Relaxed structures: Sr4Mg3Al

Films of Sr4Mg3Al with (110) faces were cut to different thicknesses. Each has the bulk's composition, and bare surfaces. Indices refer to the conventional cell of the ordered crystal (P4/mmm). The in-plane lattice was held at the bulk's, and all atoms relaxed.

Sr4Mg3Al (P4/mmm), relaxed in PBEsol:
{"group": "P4/mmm", "cell": {"a": 4.034, "c": 16.52}, "sites": [["Al", "1d", 0.5, 0.5, 0.5], ["Mg", "1c", 0.5, 0.5, 0], ["Mg", "2h", 0.5, 0.5, 0.2587], ["Sr", "2g", 0, 0, 0.1294], ["Sr", "2g", 0, 0, 0.3883]]}

The (110) surface of Sr4Mg3Al (P4/mmm), 5.7 Å film, relaxed in r2SCAN:
16
Lattice="16.7885 0 0 0 5.7978 0 0 0 15.8526" pbc="T T F"
Sr 2.111 2.899 6.202
Sr 14.677 2.899 6.202
Sr 6.434 2.899 6.335
Sr 10.354 2.899 6.335
Mg 0 0 6.949
Mg 4.217 0 6.943
Al 8.394 0 6.852
Mg 12.572 0 6.943
Mg 0 2.899 8.904
Mg 4.217 2.899 8.91
Mg 12.572 2.899 8.91
Al 8.394 2.899 9
Sr 6.434 0 9.518
Sr 10.354 0 9.518
Sr 2.111 0 9.65
Sr 14.677 0 9.65

The (110) surface of Sr4Mg3Al (P4/mmm), 5.7 Å film, relaxed in PBEsol:
16
Lattice="16.5198 0 0 0 5.7052 0 0 0 15.8526" pbc="T T F"
Sr 2.098 2.853 6.258
Sr 6.345 2.853 6.324
Sr 10.175 2.853 6.324
Sr 14.422 2.853 6.258
Mg 0 0 6.948
Mg 4.207 0 6.935
Al 8.26 0 6.888
Mg 12.313 0 6.935
Mg 0 2.853 8.904
Mg 4.207 2.853 8.918
Mg 12.313 2.853 8.918
Al 8.26 2.853 8.964
Sr 6.345 0 9.529
Sr 10.175 0 9.529
Sr 2.098 0 9.595
Sr 14.422 0 9.595

The (110) surface of Sr4Mg3Al (P4/mmm), 8.6 Å film, relaxed in r2SCAN:
24
Lattice="16.7885 0 0 0 5.7978 0 0 0 18.7052" pbc="T T F"
Sr 2.159 2.899 6.414
Sr 14.629 2.899 6.414
Sr 6.513 2.899 6.476
Sr 10.275 2.899 6.476
Mg 0 0 6.641
Al 8.394 0 6.578
Mg 4.346 0 6.694
Mg 12.442 0 6.694
Sr 2.154 0 9.353
Sr 6.537 0 9.353
Sr 10.251 0 9.353
Sr 14.634 0 9.353
Mg 0 2.899 9.353
Mg 4.286 2.899 9.353
Al 8.394 2.899 9.353
Mg 12.502 2.899 9.353
Mg 4.346 0 12.011
Mg 12.442 0 12.011
Mg 0 0 12.064
Al 8.394 0 12.128
Sr 6.513 2.899 12.229
Sr 10.275 2.899 12.229
Sr 2.159 2.899 12.291
Sr 14.629 2.899 12.291

The (110) surface of Sr4Mg3Al (P4/mmm), 8.6 Å film, relaxed in PBEsol:
24
Lattice="16.5198 0 0 0 5.7052 0 0 0 18.7052" pbc="T T F"
Sr 2.122 2.853 6.437
Sr 14.398 2.853 6.437
Sr 6.407 2.853 6.511
Sr 10.113 2.853 6.511
Mg 0 0 6.646
Al 8.26 0 6.646
Mg 4.274 0 6.719
Mg 12.246 0 6.719
Sr 2.109 0 9.353
Sr 6.42 0 9.353
Sr 10.1 0 9.353
Sr 14.411 0 9.353
Mg 0 2.853 9.353
Mg 4.216 2.853 9.353
Al 8.26 2.853 9.353
Mg 12.304 2.853 9.353
Mg 4.274 0 11.986
Mg 12.246 0 11.986
Mg 0 0 12.059
Al 8.26 0 12.059
Sr 6.407 2.853 12.195
Sr 10.113 2.853 12.195
Sr 2.122 2.853 12.268
Sr 14.398 2.853 12.268

The (110) surface of Sr4Mg3Al (P4/mmm), 11.4 Å film, relaxed in r2SCAN:
32
Lattice="16.7885 0 0 0 5.7978 0 0 0 21.5577" pbc="T T F"
Sr 2.144 2.899 6.183
Sr 14.644 2.899 6.183
Sr 6.458 2.899 6.375
Sr 10.331 2.899 6.375
Mg 0 0 6.72
Mg 4.291 0 6.807
Al 8.394 0 6.779
Mg 12.497 0 6.807
Mg 0 2.899 8.941
Mg 4.207 2.899 9.021
Mg 12.581 2.899 9.021
Al 8.394 2.899 9.103
Sr 2.097 0 9.45
Sr 14.691 0 9.45
Sr 6.452 0 9.491
Sr 10.336 0 9.491
Sr 2.097 2.899 12.108
Sr 6.452 2.899 12.067
Sr 10.336 2.899 12.067
Sr 14.691 2.899 12.108
Mg 4.207 0 12.537
Al 8.394 0 12.455
Mg 12.581 0 12.537
Mg 0 0 12.616
Mg 0 2.899 14.838
Mg 4.291 2.899 14.751
Al 8.394 2.899 14.779
Mg 12.497 2.899 14.751
Sr 6.458 0 15.183
Sr 10.331 0 15.183
Sr 2.144 0 15.375
Sr 14.644 0 15.375

The (110) surface of Sr4Mg3Al (P4/mmm), 11.4 Å film, relaxed in PBEsol:
32
Lattice="16.5198 0 0 0 5.7052 0 0 0 21.5577" pbc="T T F"
Sr 2.112 2.853 6.298
Sr 14.408 2.853 6.298
Sr 6.361 2.853 6.411
Sr 10.158 2.853 6.411
Mg 0 0 6.775
Al 8.26 0 6.831
Mg 4.258 0 6.855
Mg 12.262 0 6.855
Mg 0 2.853 9.052
Mg 4.187 2.853 9.09
Al 8.26 2.853 9.113
Mg 12.333 2.853 9.09
Sr 2.085 0 9.452
Sr 6.368 0 9.513
Sr 10.151 0 9.513
Sr 14.435 0 9.452
Sr 6.368 2.853 12.044
Sr 10.151 2.853 12.044
Sr 2.085 2.853 12.105
Sr 14.435 2.853 12.105
Al 8.26 0 12.445
Mg 0 0 12.506
Mg 4.187 0 12.467
Mg 12.333 0 12.467
Mg 4.258 2.853 14.702
Al 8.26 2.853 14.727
Mg 12.262 2.853 14.702
Mg 0 2.853 14.783
Sr 6.361 0 15.147
Sr 10.158 0 15.147
Sr 2.112 0 15.259
Sr 14.408 0 15.259

The (110) surface of Sr4Mg3Al (P4/mmm), 14.3 Å film, relaxed in r2SCAN:
40
Lattice="16.7885 0 0 0 5.7978 0 0 0 24.4103" pbc="T T F"
Sr 2.178 2.899 6.318
Sr 14.61 2.899 6.318
Sr 6.505 2.899 6.392
Sr 10.284 2.899 6.392
Al 8.394 0 6.608
Mg 0 0 6.704
Mg 4.36 0 6.733
Mg 12.429 0 6.733
Mg 0 2.899 9.139
Mg 4.316 2.899 9.181
Al 8.394 2.899 9.215
Mg 12.472 2.899 9.181
Sr 2.166 0 9.357
Sr 6.515 0 9.4
Sr 10.274 0 9.4
Sr 14.623 0 9.357
Mg 0 0 12.205
Mg 4.319 0 12.205
Al 8.394 0 12.205
Mg 12.47 0 12.205
Sr 2.168 2.899 12.205
Sr 6.515 2.899 12.205
Sr 10.273 2.899 12.205
Sr 14.62 2.899 12.205
Sr 6.515 0 15.011
Sr 10.274 0 15.011
Sr 2.166 0 15.053
Sr 14.623 0 15.053
Mg 4.316 2.899 15.23
Al 8.394 2.899 15.195
Mg 12.472 2.899 15.23
Mg 0 2.899 15.271
Mg 0 0 17.706
Mg 4.36 0 17.677
Mg 12.429 0 17.677
Al 8.394 0 17.802
Sr 6.505 2.899 18.018
Sr 10.284 2.899 18.018
Sr 2.178 2.899 18.093
Sr 14.61 2.899 18.093

The (110) surface of Sr4Mg3Al (P4/mmm), 14.3 Å film, relaxed in PBEsol:
40
Lattice="16.5198 0 0 0 5.7052 0 0 0 24.4103" pbc="T T F"
Sr 2.148 2.853 6.407
Sr 14.372 2.853 6.407
Sr 6.397 2.853 6.456
Sr 10.123 2.853 6.456
Al 8.26 0 6.729
Mg 0 0 6.772
Mg 4.305 0 6.799
Mg 12.215 0 6.799
Mg 0 2.853 9.211
Mg 4.265 2.853 9.24
Al 8.26 2.853 9.234
Mg 12.255 2.853 9.24
Sr 2.134 0 9.397
Sr 6.404 0 9.45
Sr 10.116 0 9.45
Sr 14.386 0 9.397
Mg 0 0 12.205
Mg 4.256 0 12.205
Al 8.26 0 12.205
Mg 12.264 0 12.205
Sr 2.142 2.853 12.205
Sr 6.42 2.853 12.205
Sr 10.1 2.853 12.205
Sr 14.378 2.853 12.205
Sr 2.134 0 15.014
Sr 6.404 0 14.961
Sr 10.116 0 14.961
Sr 14.386 0 15.014
Mg 0 2.853 15.199
Mg 4.265 2.853 15.17
Al 8.26 2.853 15.176
Mg 12.255 2.853 15.17
Mg 0 0 17.638
Mg 4.305 0 17.612
Mg 12.215 0 17.612
Al 8.26 0 17.682
Sr 2.148 2.853 18.003
Sr 6.397 2.853 17.955
Sr 10.123 2.853 17.955
Sr 14.372 2.853 18.003
